Relaxed structures: Ag8Sn

In Ag8Sn, a fraction x of the Ag atoms was replaced by Au. Every composition used one cell of 9 atoms with 8 of these sites, and the atoms and the lattice relaxed.

Ag8Sn (I4/mmm), relaxed in r2SCAN+SOC (doubtful: the k-mesh, or the interpolation on it, may be too coarse):
{"group": "I4/mmm", "cell": {"a": 8.876, "c": 4.095}, "sites": [["Ag", "8h", 0.1697, 0.1697, 0.5], ["Ag", "8i", 0, 0.3368, 0], ["Sn", "2a", 0, 0, 0]]}

Ag5Au3Sn (Imm2), relaxed in PBEsol (doubtful: the k-mesh, or the interpolation on it, may be too coarse):
{"group": "Imm2", "cell": {"a": 4.073, "b": 8.75, "c": 8.778}, "sites": [["Ag", "2a", 0, 0, 0.3393], ["Ag", "4d", 0, 0.3296, 0.3293], ["Ag", "4d", 0, 0.3363, 0.9995], ["Au", "2a", 0, 0, 0.6668], ["Au", "4d", 0, 0.3315, 0.6672], ["Sn", "2a", 0, 0, 0.002]]}

Ag5Au3Sn (Imm2), relaxed in HSE06 (doubtful: the k-mesh, or the interpolation on it, may be too coarse):
{"group": "Imm2", "cell": {"a": 4.109, "b": 8.926, "c": 8.93}, "sites": [["Ag", "2a", 0, 0, 0.3398], ["Ag", "4d", 0, 0.3291, 0.3285], ["Ag", "4d", 0, 0.3363, 0], ["Au", "2a", 0, 0, 0.6682], ["Au", "4d", 0, 0.3322, 0.6657], ["Sn", "2a", 0, 0, 0.0036]]}

Ag3Au5Sn (Imm2), relaxed in PBEsol (doubtful: the k-mesh, or the interpolation on it, may be too coarse):
{"group": "Imm2", "cell": {"a": 4.009, "b": 8.859, "c": 8.861}, "sites": [["Ag", "2a", 0, 0, 0.6626], ["Ag", "4d", 0, 0.3366, 0], ["Au", "2a", 0, 0, 0.3373], ["Au", "4d", 0, 0.3294, 0.6686], ["Au", "4d", 0, 0.3322, 0.331], ["Sn", "2a", 0, 0, 0.001]]}

Ag3Au5Sn (Imm2), relaxed in r2SCAN+SOC (doubtful: the k-mesh, or the interpolation on it, may be too coarse):
{"group": "Imm2", "cell": {"a": 4.013, "b": 8.984, "c": 8.949}, "sites": [["Ag", "2a", 0, 0, 0.6618], ["Ag", "4d", 0, 0.3372, 0.9995], ["Au", "2a", 0, 0, 0.3359], ["Au", "4d", 0, 0.328, 0.6691], ["Au", "4d", 0, 0.3328, 0.3314], ["Sn", "2a", 0, 0, 0.0022]]}

Ag3Au5Sn (Imm2), relaxed in HSE06 (doubtful: the k-mesh, or the interpolation on it, may be too coarse):
{"group": "Imm2", "cell": {"a": 4.036, "b": 9.02, "c": 8.985}, "sites": [["Ag", "2a", 0, 0, 0.6629], ["Ag", "4d", 0, 0.3363, 0.9995], ["Au", "2a", 0, 0, 0.3356], ["Au", "4d", 0, 0.3295, 0.6688], ["Au", "4d", 0, 0.3324, 0.3317], ["Sn", "2a", 0, 0, 0.0014]]}

Ag2Au6Sn (Immm), relaxed in PBEsol (doubtful: the k-mesh, or the interpolation on it, may be too coarse):
{"group": "Immm", "cell": {"a": 4.037, "b": 8.836, "c": 8.84}, "sites": [["Ag", "4i", 0, 0, 0.3364], ["Au", "4g", 0, 0.3367, 0], ["Au", "8l", 0, 0.3319, 0.3307], ["Sn", "2a", 0, 0, 0]]}

Ag2Au6Sn (Immm), relaxed in HSE06 (doubtful: the k-mesh, or the interpolation on it, may be too coarse):
{"group": "Immm", "cell": {"a": 4.059, "b": 8.935, "c": 9.01}, "sites": [["Ag", "4i", 0, 0, 0.3366], ["Au", "4g", 0, 0.3357, 0], ["Au", "8l", 0, 0.3321, 0.3308], ["Sn", "2a", 0, 0, 0]]}

Au8Sn (I4/mmm), relaxed in r2SCAN+SOC (doubtful: the k-mesh, or the interpolation on it, may be too coarse):
{"group": "I4/mmm", "cell": {"a": 8.872, "c": 4.104}, "sites": [["Au", "8h", 0.1682, 0.1682, 0.5], ["Au", "8i", 0, 0.3353, 0], ["Sn", "2a", 0, 0, 0]]}
